Tetragonal Li2SrCrO4 from first principles

The starting structure is a calculated one, made by putting other elements into a structure from the Materials Project or the Crystallography Open Database and relaxing it with the learned potential PET-OMat.

We optimised the atoms and lattice with plane-wave HSE06 in our DFT code, keeping the symmetry. We then ran r2SCAN+SOC (VASP) on the result. For comparison we relaxed it with r2SCAN (our DFT code).

Computing times, on virtual CPUs of a shared AMD EPYC server
Method | k-points | One run
HSE06 (our DFT code) | 7×7×7 | 64 s on 6 CPUs
r2SCAN (our DFT code) | 7×7×7 | 60 s on 1 CPU
SCAN (VASP) | 7×7×7 | not given
r2SCAN+SOC (VASP) | 7×7×7 | not given
OFR2 (VASP) | 7×7×7 | not given
LC-ωPBE (our DFT code) | 3×3×3 | 49 s on 1 CPU
RPA@r2SCAN (VASP) | n/a | not given
One run is the wall time to compute the 8-atom cell from scratch, at fixed geometry with those k-points, plus any analysis of its bands, orbitals and charges, which differs between methods. Semilocal runs correct the energies, forces and stresses of LC-ωPBE (our DFT code) for a coarse k-mesh, and a single run's time leaves them out. The RPA's time for a cell covers about twenty starts of its program, on the primitive cell and several k-meshes, which count as one run.

Bulk Li2SrCrO4 was computed with parallel spins. At its relaxed geometry under PBEsol, the lower of two antiparallel starts ends within 15 meV per magnetic atom, so the true order is left open.

The crystal is tetragonal (I-42m). Its primitive cell in extended XYZ format, in Å:
8
Lattice="-2.6326 2.6326 3.3866 2.6326 -2.6326 3.3866 2.6326 2.6326 -3.3866" pbc="T T T"
Li 0 2.633 1.693
Li 2.633 0 1.693
O 1.018 1.018 2.363
O 1.018 -1.018 4.41
O 1.615 1.615 -1.024
O -1.018 1.018 4.41
Cr 0 0 3.387
Sr 0 0 0

Property | Method and value
Band gap (eV) | HSE06 gives 3.77, r2SCAN gives 1.90, r2SCAN+SOC gives 1.87
Formation energy (eV/atom) | HSE06 gives −2.303, r2SCAN gives −2.465
Spin moment per atom (μB) | HSE06 gives 0.25, r2SCAN gives 0.25, r2SCAN+SOC gives 0.25
Volume per atom (Å³) | HSE06 gives 11.74, r2SCAN gives 11.72

LC-ωPBE typically makes a semiconductor's gap 4.5 eV too wide. The hybrid LC-ωPBE in our DFT code disagrees on the band gap, giving 9.44 eV. PBEsol+DMFT in the program w2dynamics has no result, as its self-consistent loop didn't settle.

At 0 K, PBEsol in our DFT code finds no imaginary vibration at the zone centre. The RPA's numerical error is about 5 meV per atom in a crystal with a clear gap and 15 in one without (40 in a magnetic metal), or at times three times that, so it doesn't resolve smaller differences. Its formation energies count from magnetic elements whose own energies can be 0.1 to 0.2 eV per atom off. In RPA@r2SCAN (VASP), at the HSE06 geometry, this crystal's formation energy from the elements is −2.420 eV/atom.